Relaxed structures: SnTe2

Films of SnTe2 with (110) faces were cut to different thicknesses. Each has the bulk's composition, and bare surfaces. The in-plane lattice was held at the bulk's, and all atoms relaxed.

SnTe2 (Pa-3), relaxed in PBEsol:
{"group": "Pa-3", "cell": {"a": 7.473}, "sites": [["Sn", "4b", 0, 0, 0.5], ["Te", "8c", 0.1076, 0.1076, 0.1076]]}

The (110) surface of SnTe2 (Pa-3), 5.3 Å film, relaxed in PBEsol:
12
Lattice="7.4742 0 0 0 10.5702 0 0 0 17.9167" pbc="T T F"
Te 2.975 5.664 6.961
Te 3.492 8.693 7.457
Sn 7.098 0.033 7.694
Te 4.325 0.977 7.717
Sn 0.06 5.579 7.714
Te 0.736 2.776 8.703
Te 4.473 5.151 9.214
Sn 3.797 2.349 10.203
Te 0.588 6.951 10.2
Sn 3.361 7.894 10.223
Te 7.229 9.805 10.46
Te 6.712 2.263 10.956

The (110) surface of SnTe2 (Pa-3), 7.9 Å film, relaxed in PBEsol:
18
Lattice="7.4742 0 0 0 10.5702 0 0 0 20.5601" pbc="T T F"
Te 3.509 5.564 7.036
Te 3.568 8.703 7.349
Te 3.679 1.02 7.638
Sn 6.223 10.307 7.678
Sn 0.649 4.947 7.854
Te 0.781 2.28 9.173
Te 5.019 5.335 9.301
Te 1.12 6.517 10.167
Sn 3.737 2.643 10.28
Sn 3.737 7.928 10.28
Te 6.355 9.339 10.393
Te 2.455 10.52 11.259
Te 6.693 3.005 11.387
Sn 6.825 0.338 12.706
Te 3.795 4.265 12.922
Sn 1.251 5.549 12.882
Te 3.907 7.152 13.211
Te 3.965 10.291 13.524

The (110) surface of SnTe2 (Pa-3), 10.6 Å film, relaxed in PBEsol:
24
Lattice="7.4742 0 0 0 10.5702 0 0 0 23.2036" pbc="T T F"
Te 2.81 4.291 7.121
Sn 0.351 0.563 7.386
Sn 0.017 5.515 7.747
Te 3.028 9.749 7.683
Te 4.809 1.165 8.422
Te 4.525 5.336 8.991
Te 0.799 3.008 9.115
Te 6.601 9.451 9.421
Te 0.744 6.994 10.16
Sn 3.587 8.098 10.153
Sn 3.618 2.813 10.775
Te 6.481 2.563 11.455
Te 2.744 0.08 11.749
Sn 7.355 10.4 12.429
Te 4.482 6.219 13.044
Sn 7.324 5.115 13.05
Te 2.863 3.761 13.782
Te 4.536 10.204 14.089
Te 0.788 7.876 14.213
Te 1.072 1.478 14.781
Te 6.765 3.464 15.521
Sn 3.754 7.698 15.456
Sn 4.088 2.08 15.817
Te 6.547 8.921 16.082
